Relaxed structures: Mg2Cd5STe6

A uniaxial stress strained Mg2Cd5STe6 along [010]. Positive strain is tensile. Indices refer to the conventional cell of the ordered crystal (Cm). The atoms and the rest of the lattice relaxed, so that the only stress is the imposed one.

Mg2Cd5STe6 (Cm), -2% uniaxial strain along [010], relaxed in r2SCAN (VASP):
{"group": "Cm", "cell": {"a": 32.528, "b": 4.462, "c": 6.477, "beta": 101.38}, "sites": [["Cd", "2a", 0.0634, 0.5, 0.5548], ["Cd", "2a", 0.1421, 0, 0.1333], ["Cd", "2a", 0.2886, 0, 0.2778], ["Cd", "2a", 0.3587, 0.5, 0.8474], ["Cd", "2a", 0.4984, 0.5, 0.0385], ["Mg", "2a", 0.212, 0.5, 0.705], ["Mg", "2a", 0.4374, 0, 0.4249], ["S", "2a", 0.4983, 0, 0.2539], ["Te", "2a", 0.067, 0, 0.826], ["Te", "2a", 0.139, 0.5, 0.3965], ["Te", "2a", 0.2148, 0, 0.9588], ["Te", "2a", 0.2846, 0.5, 0.5381], ["Te", "2a", 0.3631, 0, 0.1177], ["Te", "2a", 0.4326, 0.5, 0.6774]]}

Mg2Cd5STe6 (Cm), -2% uniaxial strain along [010], relaxed in PBEsol (GPAW):
{"group": "Cm", "cell": {"a": 32.208, "b": 4.412, "c": 6.411, "beta": 101.41}, "sites": [["Cd", "2a", 0.0633, 0.5, 0.5545], ["Cd", "2a", 0.1417, 0, 0.132], ["Cd", "2a", 0.2886, 0, 0.2787], ["Cd", "2a", 0.3586, 0.5, 0.8486], ["Cd", "2a", 0.499, 0.5, 0.0382], ["Mg", "2a", 0.2118, 0.5, 0.7039], ["Mg", "2a", 0.4377, 0, 0.4252], ["S", "2a", 0.4991, 0, 0.2515], ["Te", "2a", 0.067, 0, 0.824], ["Te", "2a", 0.1383, 0.5, 0.3933], ["Te", "2a", 0.2148, 0, 0.9632], ["Te", "2a", 0.2851, 0.5, 0.5378], ["Te", "2a", 0.3626, 0, 0.1169], ["Te", "2a", 0.4326, 0.5, 0.6821]]}

Mg2Cd5STe6 (Cm), -1% uniaxial strain along [010], relaxed in r2SCAN (VASP):
{"group": "Cm", "cell": {"a": 32.523, "b": 4.507, "c": 6.434, "beta": 101.31}, "sites": [["Cd", "2a", 0.0633, 0.5, 0.5556], ["Cd", "2a", 0.1421, 0, 0.1345], ["Cd", "2a", 0.2885, 0, 0.2788], ["Cd", "2a", 0.3588, 0.5, 0.8486], ["Cd", "2a", 0.4984, 0.5, 0.0394], ["Mg", "2a", 0.212, 0.5, 0.706], ["Mg", "2a", 0.4374, 0, 0.4254], ["S", "2a", 0.4983, 0, 0.253], ["Te", "2a", 0.067, 0, 0.825], ["Te", "2a", 0.1391, 0.5, 0.3957], ["Te", "2a", 0.2148, 0, 0.9576], ["Te", "2a", 0.2847, 0.5, 0.5373], ["Te", "2a", 0.363, 0, 0.1168], ["Te", "2a", 0.4326, 0.5, 0.6762]]}

Mg2Cd5STe6 (Cm), -1% uniaxial strain along [010], relaxed in PBEsol (GPAW):
{"group": "Cm", "cell": {"a": 32.198, "b": 4.457, "c": 6.369, "beta": 101.34}, "sites": [["Cd", "2a", 0.0633, 0.5, 0.5554], ["Cd", "2a", 0.1417, 0, 0.1332], ["Cd", "2a", 0.2885, 0, 0.2798], ["Cd", "2a", 0.3586, 0.5, 0.8498], ["Cd", "2a", 0.499, 0.5, 0.0392], ["Mg", "2a", 0.2118, 0.5, 0.7049], ["Mg", "2a", 0.4377, 0, 0.4257], ["S", "2a", 0.4991, 0, 0.2505], ["Te", "2a", 0.067, 0, 0.823], ["Te", "2a", 0.1383, 0.5, 0.3925], ["Te", "2a", 0.2147, 0, 0.962], ["Te", "2a", 0.2852, 0.5, 0.537], ["Te", "2a", 0.3625, 0, 0.116], ["Te", "2a", 0.4326, 0.5, 0.6809]]}

Mg2Cd5STe6 (Cm), +1% uniaxial strain along [010], relaxed in r2SCAN (VASP):
{"group": "Cm", "cell": {"a": 32.517, "b": 4.599, "c": 6.344, "beta": 101.15}, "sites": [["Cd", "2a", 0.0633, 0.5, 0.5574], ["Cd", "2a", 0.1421, 0, 0.1367], ["Cd", "2a", 0.2883, 0, 0.2809], ["Cd", "2a", 0.3589, 0.5, 0.8509], ["Cd", "2a", 0.4984, 0.5, 0.0415], ["Mg", "2a", 0.2121, 0.5, 0.7079], ["Mg", "2a", 0.4374, 0, 0.4264], ["S", "2a", 0.4983, 0, 0.2512], ["Te", "2a", 0.067, 0, 0.8231], ["Te", "2a", 0.1391, 0.5, 0.3941], ["Te", "2a", 0.2147, 0, 0.9552], ["Te", "2a", 0.2847, 0.5, 0.5356], ["Te", "2a", 0.3629, 0, 0.1151], ["Te", "2a", 0.4327, 0.5, 0.6739]]}

Mg2Cd5STe6 (Cm), +1% uniaxial strain along [010], relaxed in PBEsol (GPAW):
{"group": "Cm", "cell": {"a": 32.186, "b": 4.547, "c": 6.281, "beta": 101.18}, "sites": [["Cd", "2a", 0.0633, 0.5, 0.5571], ["Cd", "2a", 0.1417, 0, 0.1356], ["Cd", "2a", 0.2884, 0, 0.282], ["Cd", "2a", 0.3587, 0.5, 0.8523], ["Cd", "2a", 0.4989, 0.5, 0.0411], ["Mg", "2a", 0.2119, 0.5, 0.707], ["Mg", "2a", 0.4377, 0, 0.4269], ["S", "2a", 0.4991, 0, 0.2485], ["Te", "2a", 0.067, 0, 0.8211], ["Te", "2a", 0.1384, 0.5, 0.3908], ["Te", "2a", 0.2147, 0, 0.9596], ["Te", "2a", 0.2852, 0.5, 0.5353], ["Te", "2a", 0.3624, 0, 0.1142], ["Te", "2a", 0.4326, 0.5, 0.6785]]}

Mg2Cd5STe6 (Cm), +2% uniaxial strain along [010], relaxed in r2SCAN (VASP):
{"group": "Cm", "cell": {"a": 32.517, "b": 4.644, "c": 6.298, "beta": 101.06}, "sites": [["Cd", "2a", 0.0633, 0.5, 0.5581], ["Cd", "2a", 0.1421, 0, 0.1379], ["Cd", "2a", 0.2883, 0, 0.282], ["Cd", "2a", 0.3589, 0.5, 0.8521], ["Cd", "2a", 0.4984, 0.5, 0.0424], ["Mg", "2a", 0.2122, 0.5, 0.709], ["Mg", "2a", 0.4374, 0, 0.427], ["S", "2a", 0.4983, 0, 0.2504], ["Te", "2a", 0.067, 0, 0.8222], ["Te", "2a", 0.1392, 0.5, 0.3934], ["Te", "2a", 0.2147, 0, 0.954], ["Te", "2a", 0.2848, 0.5, 0.5348], ["Te", "2a", 0.3628, 0, 0.1142], ["Te", "2a", 0.4327, 0.5, 0.6727]]}

Mg2Cd5STe6 (Cm), +2% uniaxial strain along [010], relaxed in PBEsol (GPAW):
{"group": "Cm", "cell": {"a": 32.183, "b": 4.592, "c": 6.235, "beta": 101.1}, "sites": [["Cd", "2a", 0.0633, 0.5, 0.5579], ["Cd", "2a", 0.1417, 0, 0.1367], ["Cd", "2a", 0.2884, 0, 0.2831], ["Cd", "2a", 0.3588, 0.5, 0.8535], ["Cd", "2a", 0.4989, 0.5, 0.042], ["Mg", "2a", 0.2119, 0.5, 0.7081], ["Mg", "2a", 0.4377, 0, 0.4275], ["S", "2a", 0.4991, 0, 0.2476], ["Te", "2a", 0.067, 0, 0.8201], ["Te", "2a", 0.1384, 0.5, 0.39], ["Te", "2a", 0.2146, 0, 0.9585], ["Te", "2a", 0.2853, 0.5, 0.5344], ["Te", "2a", 0.3624, 0, 0.1133], ["Te", "2a", 0.4326, 0.5, 0.6773]]}

Mg2Cd5STe6 (Cm), +2% uniaxial strain along [010], other dimensions held, relaxed in r2SCAN (VASP):
{"group": "Cm", "cell": {"a": 32.519, "b": 4.644, "c": 6.389, "beta": 101.23}, "sites": [["Cd", "2a", 0.0634, 0.5, 0.5581], ["Cd", "2a", 0.142, 0, 0.138], ["Cd", "2a", 0.2882, 0, 0.2822], ["Cd", "2a", 0.3589, 0.5, 0.8522], ["Cd", "2a", 0.4985, 0.5, 0.0412], ["Mg", "2a", 0.2122, 0.5, 0.7094], ["Mg", "2a", 0.4374, 0, 0.4268], ["S", "2a", 0.4983, 0, 0.2512], ["Te", "2a", 0.0671, 0, 0.822], ["Te", "2a", 0.1392, 0.5, 0.393], ["Te", "2a", 0.2146, 0, 0.9545], ["Te", "2a", 0.2848, 0.5, 0.5345], ["Te", "2a", 0.3627, 0, 0.1137], ["Te", "2a", 0.4326, 0.5, 0.6732]]}

Mg2Cd5STe6 (Cm), +2% uniaxial strain along [010], other dimensions held, relaxed in PBEsol (GPAW):
{"group": "Cm", "cell": {"a": 32.191, "b": 4.592, "c": 6.326, "beta": 101.26}, "sites": [["Cd", "2a", 0.0634, 0.5, 0.5577], ["Cd", "2a", 0.1416, 0, 0.1368], ["Cd", "2a", 0.2883, 0, 0.2832], ["Cd", "2a", 0.3587, 0.5, 0.8535], ["Cd", "2a", 0.499, 0.5, 0.041], ["Mg", "2a", 0.212, 0.5, 0.7086], ["Mg", "2a", 0.4377, 0, 0.4273], ["S", "2a", 0.4991, 0, 0.2485], ["Te", "2a", 0.067, 0, 0.8198], ["Te", "2a", 0.1385, 0.5, 0.3898], ["Te", "2a", 0.2146, 0, 0.9591], ["Te", "2a", 0.2853, 0.5, 0.5341], ["Te", "2a", 0.3623, 0, 0.1127], ["Te", "2a", 0.4325, 0.5, 0.6779]]}
